Relaxed structures: Hf4MoGe3

Films of Hf4MoGe3 were cut with (100) or (101) faces. Each has the bulk's composition, and bare surfaces. Indices refer to the conventional cell of the ordered crystal (I4/mcm). The in-plane lattice was held at the bulk's, and all atoms relaxed.

The (100) surface of Hf4MoGe3 (I4/mcm), 10.4 Å film, relaxed in r2SCAN:
32
Lattice="5.2715 0.0003 0 -0.0007 10.4171 0 0 0 22.7385" pbc="T T F"
Hf 2.635 4.278 6.561
Hf 0 6.139 6.561
Ge 2.636 1.657 7.183
Ge -0.001 8.76 7.183
Hf 0 2.802 7.815
Hf 2.635 7.616 7.815
Mo 1.318 0 8.828
Mo 3.954 0 8.828
Ge 1.318 5.209 8.753
Ge 3.953 5.209 8.753
Hf 2.636 2.959 9.647
Hf 0 7.459 9.647
Ge 0 1.698 10.365
Ge 2.635 8.719 10.365
Hf 0 4.431 11.087
Hf 2.635 5.986 11.087
Hf 2.636 0.777 11.651
Hf -0.001 9.64 11.651
Ge 2.636 3.511 12.374
Ge 0 6.906 12.374
Hf 0 2.25 13.091
Hf 2.635 8.167 13.091
Mo 1.318 5.209 13.91
Mo 3.953 5.209 13.91
Ge 1.318 0 13.986
Ge 3.954 0 13.986
Hf 2.636 2.407 14.923
Hf -0.001 8.01 14.923
Ge 0 3.552 15.555
Ge 2.635 6.865 15.555
Hf 0 0.931 16.177
Hf 2.635 9.486 16.177

The (100) surface of Hf4MoGe3 (I4/mcm), 10.4 Å film, relaxed in PBEsol:
32
Lattice="5.2219 0.0003 0 -0.0007 10.3613 0 0 0 22.7385" pbc="T T F"
Hf 2.611 4.254 6.591
Hf 0 6.107 6.591
Ge 2.611 1.635 7.195
Ge -0.001 8.727 7.195
Hf 0 2.783 7.837
Hf 2.61 7.578 7.837
Mo 1.305 0 8.845
Mo 3.916 0 8.845
Ge 1.305 5.181 8.768
Ge 3.916 5.181 8.768
Hf 2.611 2.936 9.647
Hf 0 7.426 9.647
Ge 0 1.689 10.379
Ge 2.61 8.673 10.379
Hf 0 4.402 11.087
Hf 2.611 5.96 11.087
Hf 2.611 0.779 11.652
Hf -0.001 9.582 11.652
Ge 2.611 3.492 12.36
Ge 0 6.869 12.36
Hf 0 2.245 13.092
Hf 2.61 8.116 13.092
Mo 1.305 5.181 13.894
Mo 3.916 5.181 13.894
Ge 1.305 0 13.97
Ge 3.916 0 13.97
Hf 2.611 2.397 14.901
Hf -0.001 7.964 14.901
Ge 0 3.546 15.544
Ge 2.61 6.815 15.544
Hf 0 0.927 16.148
Hf 2.61 9.435 16.148
